Relaxed structures: Ca2SnO4

In Ca2SnO4, one Sn atom in 8 was replaced by Ga or Ge. All runs used one cell of 56 atoms, in which the atoms and the lattice relaxed.

Ga substituting for Sn in Ca2SnO4 (Pbam), 1 in 8, spin-polarized, relaxed in r2SCAN:
{"group": "C2/m", "cell": {"a": 11.501, "b": 13.046, "c": 9.644, "beta": 90.3}, "sites": [["Ca", "8j", 0.0354, 0.376, 0.6864], ["Ca", "8j", 0.0357, 0.1253, 0.6825], ["Ca", "8j", 0.2136, 0.3758, 0.1776], ["Ca", "8j", 0.2146, 0.1248, 0.1804], ["Ga", "2b", 0, 0.5, 0], ["O", "4i", 0.0667, 0.5, 0.1831], ["O", "4i", 0.068, 0, 0.1939], ["O", "4i", 0.1825, 0.5, 0.6928], ["O", "4i", 0.1828, 0, 0.6946], ["O", "8j", 0.0685, 0.2499, 0.194], ["O", "8j", 0.1125, 0.3756, 0.9506], ["O", "8j", 0.1131, 0.1253, 0.9514], ["O", "8j", 0.1363, 0.3754, 0.4498], ["O", "8j", 0.1365, 0.125, 0.4519], ["O", "8j", 0.182, 0.2505, 0.6936], ["Sn", "2a", 0, 0, 0], ["Sn", "4f", 0.25, 0.25, 0.5], ["Sn", "4g", 0, 0.2525, 0], ["Sn", "4i", 0.2497, 0.5, 0.4991]]}

Ga substituting for Sn in Ca2SnO4 (Pbam), 1 in 8, spin-polarized, relaxed in PBEsol:
{"group": "C2/m", "cell": {"a": 11.468, "b": 13.034, "c": 9.598, "beta": 90.31}, "sites": [["Ca", "8j", 0.0357, 0.3762, 0.6866], ["Ca", "8j", 0.0361, 0.1253, 0.6827], ["Ca", "8j", 0.2129, 0.376, 0.1775], ["Ca", "8j", 0.2145, 0.125, 0.1801], ["Ga", "2b", 0, 0.5, 0], ["O", "4i", 0.0666, 0.5, 0.185], ["O", "4i", 0.0686, 0, 0.1956], ["O", "4i", 0.1823, 0, 0.6963], ["O", "4i", 0.1824, 0.5, 0.6945], ["O", "8j", 0.069, 0.2499, 0.1958], ["O", "8j", 0.1134, 0.3757, 0.9502], ["O", "8j", 0.1139, 0.1253, 0.9511], ["O", "8j", 0.1353, 0.3754, 0.4499], ["O", "8j", 0.1354, 0.125, 0.4518], ["O", "8j", 0.1817, 0.2503, 0.6952], ["Sn", "2a", 0, 0, 0], ["Sn", "4f", 0.25, 0.25, 0.5], ["Sn", "4g", 0, 0.2529, 0], ["Sn", "4i", 0.2498, 0.5, 0.4991]]}

Ga substituting for Sn in Ca2SnO4 (Pbam), 1 in 8, spin-polarized, relaxed in r2SCAN+rVV10:
{"group": "C2/m", "cell": {"a": 11.472, "b": 13.014, "c": 9.598, "beta": 90.3}, "sites": [["Ca", "8j", 0.0355, 0.376, 0.6861], ["Ca", "8j", 0.0358, 0.1253, 0.6823], ["Ca", "8j", 0.2134, 0.3758, 0.1775], ["Ca", "8j", 0.2146, 0.1248, 0.1801], ["Ga", "2b", 0, 0.5, 0], ["O", "4i", 0.0666, 0.5, 0.1838], ["O", "4i", 0.0682, 0, 0.1945], ["O", "4i", 0.1826, 0.5, 0.6933], ["O", "4i", 0.1827, 0, 0.6951], ["O", "8j", 0.0687, 0.2499, 0.1946], ["O", "8j", 0.1126, 0.3758, 0.9504], ["O", "8j", 0.1132, 0.1253, 0.9511], ["O", "8j", 0.136, 0.3754, 0.4497], ["O", "8j", 0.1363, 0.125, 0.4517], ["O", "8j", 0.182, 0.2504, 0.6942], ["Sn", "2a", 0, 0, 0], ["Sn", "4f", 0.25, 0.25, 0.5], ["Sn", "4g", 0, 0.2526, 0], ["Sn", "4i", 0.2498, 0.5, 0.4991]]}

Ge substituting for Sn in Ca2SnO4 (Pbam), 1 in 8, relaxed in r2SCAN:
{"group": "C2/m", "cell": {"a": 11.47, "b": 12.993, "c": 9.667, "beta": 90.34}, "sites": [["Ca", "8j", 0.0355, 0.1256, 0.6826], ["Ca", "8j", 0.0356, 0.3763, 0.6852], ["Ca", "8j", 0.2134, 0.3762, 0.179], ["Ca", "8j", 0.2156, 0.1245, 0.1798], ["Ge", "2b", 0, 0.5, 0], ["O", "4i", 0.0625, 0.5, 0.178], ["O", "4i", 0.0679, 0, 0.193], ["O", "4i", 0.183, 0, 0.695], ["O", "4i", 0.1833, 0.5, 0.6919], ["O", "8j", 0.0686, 0.2506, 0.1927], ["O", "8j", 0.109, 0.3832, 0.9513], ["O", "8j", 0.114, 0.1267, 0.9519], ["O", "8j", 0.1357, 0.1252, 0.4524], ["O", "8j", 0.1361, 0.3756, 0.4492], ["O", "8j", 0.1823, 0.2508, 0.6938], ["Sn", "2a", 0, 0, 0], ["Sn", "4f", 0.25, 0.25, 0.5], ["Sn", "4g", 0, 0.254, 0], ["Sn", "4i", 0.2497, 0, 0.501]]}

Ge substituting for Sn in Ca2SnO4 (Pbam), 1 in 8, relaxed in PBEsol:
{"group": "C2/m", "cell": {"a": 11.438, "b": 12.985, "c": 9.621, "beta": 90.33}, "sites": [["Ca", "8j", 0.0359, 0.1256, 0.6827], ["Ca", "8j", 0.036, 0.3763, 0.6852], ["Ca", "8j", 0.213, 0.3762, 0.1791], ["Ca", "8j", 0.2152, 0.1245, 0.1799], ["Ge", "2b", 0, 0.5, 0], ["O", "4i", 0.0629, 0.5, 0.18], ["O", "4i", 0.0682, 0, 0.1947], ["O", "4i", 0.1827, 0, 0.6967], ["O", "4i", 0.183, 0.5, 0.6936], ["O", "8j", 0.0689, 0.2506, 0.1944], ["O", "8j", 0.1099, 0.3833, 0.9511], ["O", "8j", 0.1149, 0.1267, 0.9517], ["O", "8j", 0.1347, 0.1252, 0.4523], ["O", "8j", 0.1351, 0.3756, 0.4491], ["O", "8j", 0.182, 0.2508, 0.6956], ["Sn", "2a", 0, 0, 0], ["Sn", "4f", 0.25, 0.25, 0.5], ["Sn", "4g", 0, 0.254, 0], ["Sn", "4i", 0.2496, 0, 0.5009]]}

Ge substituting for Sn in Ca2SnO4 (Pbam), 1 in 8, relaxed in r2SCAN+rVV10:
{"group": "C2/m", "cell": {"a": 11.442, "b": 12.961, "c": 9.622, "beta": 90.32}, "sites": [["Ca", "8j", 0.0355, 0.1256, 0.6825], ["Ca", "8j", 0.0357, 0.3763, 0.6849], ["Ca", "8j", 0.2132, 0.3763, 0.1789], ["Ca", "8j", 0.2156, 0.1245, 0.1796], ["Ge", "2b", 0, 0.5, 0], ["O", "4i", 0.0626, 0.5, 0.1787], ["O", "4i", 0.068, 0, 0.1936], ["O", "4i", 0.1829, 0, 0.6955], ["O", "4i", 0.1833, 0.5, 0.6925], ["O", "8j", 0.0687, 0.2506, 0.1932], ["O", "8j", 0.1092, 0.3833, 0.9511], ["O", "8j", 0.1141, 0.1267, 0.9516], ["O", "8j", 0.1355, 0.1252, 0.4522], ["O", "8j", 0.1359, 0.3756, 0.4491], ["O", "8j", 0.1822, 0.2507, 0.6944], ["Sn", "2a", 0, 0, 0], ["Sn", "4f", 0.25, 0.25, 0.5], ["Sn", "4g", 0, 0.254, 0], ["Sn", "4i", 0.2496, 0, 0.5009]]}
